Relaxed structures: LaB6

In LaB6, every La atom was replaced by Si or Y. Each began in the structure of LaB6, and the atoms and the lattice relaxed within its symmetry.

SiB6 (Pm-3m), unstable to distortion according to a learned potential, relaxed in r2SCAN (our DFT code):
{"group": "Pm-3m", "cell": {"a": 4.13}, "sites": [["B", "6f", 0.2004, 0.5, 0.5], ["Si", "1a", 0, 0, 0]]}

SiB6 (Pm-3m), unstable to distortion according to a learned potential, relaxed in AM05 (VASP):
{"group": "Pm-3m", "cell": {"a": 4.113}, "sites": [["B", "6f", 0.2001, 0.5, 0.5], ["Si", "1a", 0, 0, 0]]}

YB6 (Pm-3m), held on the lattice of LaB6, relaxed in r2SCAN (our DFT code):
{"group": "Pm-3m", "cell": {"a": 4.153}, "sites": [["B", "6f", 0.1995, 0.5, 0.5], ["Y", "1a", 0, 0, 0]]}

YB6 (Pm-3m), held on the lattice of LaB6, relaxed in AM05 (VASP):
{"group": "Pm-3m", "cell": {"a": 4.13}, "sites": [["B", "6f", 0.1993, 0.5, 0.5], ["Y", "1a", 0, 0, 0]]}
